Relaxed structures: B3PAsSb

Biaxial strain was applied to B3PAsSb in the (0001) plane. Positive strain is tensile. Indices refer to the conventional cell of the ordered crystal (P3m1). The atoms and the rest of the lattice relaxed, so that the only stress is the imposed one.

B3PAsSb (P3m1), relaxed in MS-B86bl (VASP):
{"group": "P3m1", "cell": {"a": 3.452, "c": 8.496}, "sites": [["As", "1a", 0, 0, 0.2389], ["B", "1a", 0, 0, 0.9921], ["B", "1b", "1/3", "2/3", 0.6923], ["B", "1c", "2/3", "1/3", 0.3187], ["P", "1b", "1/3", "2/3", 0.9197], ["Sb", "1c", "2/3", "1/3", 0.5882]]}

B3PAsSb (P3m1), -0.75% biaxial strain in the (0001) plane, relaxed in r2SCAN (VASP):
{"group": "P3m1", "cell": {"a": 3.416, "c": 8.474}, "sites": [["As", "1a", 0, 0, 0.2385], ["B", "1a", 0, 0, 0.9925], ["B", "1b", "1/3", "2/3", 0.6925], ["B", "1c", "2/3", "1/3", 0.3188], ["P", "1b", "1/3", "2/3", 0.9196], ["Sb", "1c", "2/3", "1/3", 0.5881]]}

B3PAsSb (P3m1), -0.75% biaxial strain in the (0001) plane, relaxed in PBEsol (Quantum ESPRESSO):
{"group": "P3m1", "cell": {"a": 3.403, "c": 8.445}, "sites": [["As", "1a", 0, 0, 0.2387], ["B", "1a", 0, 0, 0.992], ["B", "1b", "1/3", "2/3", 0.6923], ["B", "1c", "2/3", "1/3", 0.3195], ["P", "1b", "1/3", "2/3", 0.9199], ["Sb", "1c", "2/3", "1/3", 0.5876]]}

B3PAsSb (P3m1), -0.75% biaxial strain in the (0001) plane, relaxed in MS-B86bl (VASP):
{"group": "P3m1", "cell": {"a": 3.426, "c": 8.511}, "sites": [["As", "1a", 0, 0, 0.2386], ["B", "1a", 0, 0, 0.9921], ["B", "1b", "1/3", "2/3", 0.693], ["B", "1c", "2/3", "1/3", 0.3188], ["P", "1b", "1/3", "2/3", 0.9197], ["Sb", "1c", "2/3", "1/3", 0.5877]]}

B3PAsSb (P3m1), -0.75% biaxial strain in the (0001) plane, relaxed in HSE06 (VASP):
{"group": "P3m1", "cell": {"a": 3.402, "c": 8.441}, "sites": [["As", "1a", 0, 0, 0.2387], ["B", "1a", 0, 0, 0.9925], ["B", "1b", "1/3", "2/3", 0.692], ["B", "1c", "2/3", "1/3", 0.3191], ["P", "1b", "1/3", "2/3", 0.9197], ["Sb", "1c", "2/3", "1/3", 0.5879]]}

B3PAsSb (P3m1), -1.5% biaxial strain in the (0001) plane, relaxed in r2SCAN (VASP):
{"group": "P3m1", "cell": {"a": 3.39, "c": 8.489}, "sites": [["As", "1a", 0, 0, 0.2382], ["B", "1a", 0, 0, 0.9925], ["B", "1b", "1/3", "2/3", 0.6932], ["B", "1c", "2/3", "1/3", 0.3189], ["P", "1b", "1/3", "2/3", 0.9195], ["Sb", "1c", "2/3", "1/3", 0.5876]]}

B3PAsSb (P3m1), -1.5% biaxial strain in the (0001) plane, relaxed in PBEsol (Quantum ESPRESSO):
{"group": "P3m1", "cell": {"a": 3.378, "c": 8.462}, "sites": [["As", "1a", 0, 0, 0.2383], ["B", "1a", 0, 0, 0.9921], ["B", "1b", "1/3", "2/3", 0.693], ["B", "1c", "2/3", "1/3", 0.3197], ["P", "1b", "1/3", "2/3", 0.9199], ["Sb", "1c", "2/3", "1/3", 0.5871]]}

B3PAsSb (P3m1), -1.5% biaxial strain in the (0001) plane, relaxed in MS-B86bl (VASP):
{"group": "P3m1", "cell": {"a": 3.4, "c": 8.527}, "sites": [["As", "1a", 0, 0, 0.2382], ["B", "1a", 0, 0, 0.9922], ["B", "1b", "1/3", "2/3", 0.6937], ["B", "1c", "2/3", "1/3", 0.319], ["P", "1b", "1/3", "2/3", 0.9197], ["Sb", "1c", "2/3", "1/3", 0.5872]]}

B3PAsSb (P3m1), -1.5% biaxial strain in the (0001) plane, relaxed in HSE06 (VASP):
{"group": "P3m1", "cell": {"a": 3.377, "c": 8.458}, "sites": [["As", "1a", 0, 0, 0.2384], ["B", "1a", 0, 0, 0.9926], ["B", "1b", "1/3", "2/3", 0.6927], ["B", "1c", "2/3", "1/3", 0.3192], ["P", "1b", "1/3", "2/3", 0.9197], ["Sb", "1c", "2/3", "1/3", 0.5874]]}

B3PAsSb (P3m1), -2.25% biaxial strain in the (0001) plane, relaxed in r2SCAN (VASP):
{"group": "P3m1", "cell": {"a": 3.364, "c": 8.504}, "sites": [["As", "1a", 0, 0, 0.2378], ["B", "1a", 0, 0, 0.9926], ["B", "1b", "1/3", "2/3", 0.6939], ["B", "1c", "2/3", "1/3", 0.3191], ["P", "1b", "1/3", "2/3", 0.9195], ["Sb", "1c", "2/3", "1/3", 0.5872]]}

B3PAsSb (P3m1), -2.25% biaxial strain in the (0001) plane, relaxed in PBEsol (Quantum ESPRESSO):
{"group": "P3m1", "cell": {"a": 3.352, "c": 8.479}, "sites": [["As", "1a", 0, 0, 0.2379], ["B", "1a", 0, 0, 0.9922], ["B", "1b", "1/3", "2/3", 0.6937], ["B", "1c", "2/3", "1/3", 0.3199], ["P", "1b", "1/3", "2/3", 0.9198], ["Sb", "1c", "2/3", "1/3", 0.5865]]}

B3PAsSb (P3m1), -2.25% biaxial strain in the (0001) plane, relaxed in MS-B86bl (VASP):
{"group": "P3m1", "cell": {"a": 3.374, "c": 8.544}, "sites": [["As", "1a", 0, 0, 0.2378], ["B", "1a", 0, 0, 0.9923], ["B", "1b", "1/3", "2/3", 0.6945], ["B", "1c", "2/3", "1/3", 0.3191], ["P", "1b", "1/3", "2/3", 0.9196], ["Sb", "1c", "2/3", "1/3", 0.5867]]}

B3PAsSb (P3m1), -2.25% biaxial strain in the (0001) plane, relaxed in HSE06 (VASP):
{"group": "P3m1", "cell": {"a": 3.351, "c": 8.474}, "sites": [["As", "1a", 0, 0, 0.238], ["B", "1a", 0, 0, 0.9927], ["B", "1b", "1/3", "2/3", 0.6935], ["B", "1c", "2/3", "1/3", 0.3194], ["P", "1b", "1/3", "2/3", 0.9196], ["Sb", "1c", "2/3", "1/3", 0.5869]]}

B3PAsSb (P3m1), -2.25% biaxial strain in the (0001) plane, other dimensions held, relaxed in r2SCAN (VASP):
{"group": "P3m1", "cell": {"a": 3.364, "c": 8.459}, "sites": [["As", "1a", 0, 0, 0.238], ["B", "1a", 0, 0, 0.9925], ["B", "1b", "1/3", "2/3", 0.6936], ["B", "1c", "2/3", "1/3", 0.319], ["P", "1b", "1/3", "2/3", 0.9197], ["Sb", "1c", "2/3", "1/3", 0.5872]]}

B3PAsSb (P3m1), -2.25% biaxial strain in the (0001) plane, other dimensions held, relaxed in PBEsol (Quantum ESPRESSO):
{"group": "P3m1", "cell": {"a": 3.352, "c": 8.428}, "sites": [["As", "1a", 0, 0, 0.2381], ["B", "1a", 0, 0, 0.9922], ["B", "1b", "1/3", "2/3", 0.6934], ["B", "1c", "2/3", "1/3", 0.3197], ["P", "1b", "1/3", "2/3", 0.92], ["Sb", "1c", "2/3", "1/3", 0.5866]]}

B3PAsSb (P3m1), -2.25% biaxial strain in the (0001) plane, other dimensions held, relaxed in MS-B86bl (VASP):
{"group": "P3m1", "cell": {"a": 3.374, "c": 8.496}, "sites": [["As", "1a", 0, 0, 0.238], ["B", "1a", 0, 0, 0.9922], ["B", "1b", "1/3", "2/3", 0.6942], ["B", "1c", "2/3", "1/3", 0.319], ["P", "1b", "1/3", "2/3", 0.9199], ["Sb", "1c", "2/3", "1/3", 0.5867]]}

B3PAsSb (P3m1), -2.25% biaxial strain in the (0001) plane, other dimensions held, relaxed in HSE06 (VASP):
{"group": "P3m1", "cell": {"a": 3.351, "c": 8.426}, "sites": [["As", "1a", 0, 0, 0.2382], ["B", "1a", 0, 0, 0.9926], ["B", "1b", "1/3", "2/3", 0.6932], ["B", "1c", "2/3", "1/3", 0.3193], ["P", "1b", "1/3", "2/3", 0.9198], ["Sb", "1c", "2/3", "1/3", 0.5869]]}
